RbCrSe2O8 (P-3)

RbCrSe2O8 was built from KCrS2O8 (P-3) by replacing K by Rb, then replacing S by Se.

VASP relaxed the cell in HSE06, with PBE PAW potentials (O, Cr_pv, Se, Rb_sv), a 520 eV cutoff, Gaussian smearing of 0.02 eV, 25% exact exchange screened at 0.2 1/Å, and energies, forces and stresses corrected to twice the k-points along each axis by r2SCAN's change. A copy was also relaxed with r2SCAN (VASP).

Computing times, on virtual CPUs of a shared Intel Xeon server
Method | k-points | One run
HSE06 (VASP) | 3×3×2 | not given
r2SCAN (VASP) | 6×6×3 | not given
LC-ωPBE (VASP) | 4×4×2 | not given
PBEsol+DMFT (w2dynamics) | 8×8×4 | 7.8 min on 8 CPUs
One run is the wall time to compute the 12-atom cell from scratch, at fixed geometry with those k-points, plus any analysis of its bands, orbitals and charges, which differs between methods. Semilocal runs correct the energies, forces and stresses of HSE06 (VASP) for a coarse k-mesh, and a single run's time leaves them out. DMFT's k-points and times are for primitive cells, which can have fewer atoms, and one run covers its bands and all the iterations of its loop.

The HSE06 k-mesh is coarse, which can put its gap about 0.05 eV off. The spins were started parallel, and another order may lie lower.

{"space_group": "P-3 (No. 147)", "abc_angstrom": [4.988, 4.988, 8.807], "angles": [90, 90, 120], "sites": [["O", "2d", 0.3333, 0.6667, 0.1224], ["O", "6g", 0.0417, 0.3356, 0.3658], ["Se", "2d", 0.3333, 0.6667, 0.3059], ["Rb", "1a", 0, 0, 0], ["Cr", "1b", 0, 0, 0.5]]}

Method | Band gap (eV) | Formation energy (eV/atom) | Spin moment per atom (μB) | Volume per atom (Å³)
HSE06 | 4.79 | −1.268 | 0.25 | 15.81
r2SCAN | 2.77 | −1.329 | 0.25 | 15.21

LC-ωPBE typically makes a semiconductor's gap 4.5 eV too wide. The hybrid LC-ωPBE in the program VASP disagrees on the band gap, giving 10.55 eV. vdW-DF2 typically makes a semiconductor's gap 1.0 eV too narrow. VdW-DF2 in the program VASP disagrees on the band gap, giving 1.29 eV. mBJ in the program VASP has no result, as it failed a test of convergence. The Bethe-Salpeter method HSE06+BSE in the program VASP has no result, as it failed a test of convergence. Dynamical mean-field theory (PBEsol+DMFT in w2dynamics; U = 5.7 eV and J = 0.7 eV on Cr d; a static U of 8 eV on O p and 3 eV on Se p) describes the paramagnet at 600 K. Such results depend on U and J, and a gap is typically 0.6 eV off. The paramagnet is an insulator, whose states are 79% Cr d just below the gap and 72% just above. It has a gap of about 3.2 eV and unscreened d moments of up to 2.9 μB.

At 0 K, the machine-learned potential PET-OMat-S finds no imaginary vibration in a supercell of 48 atoms.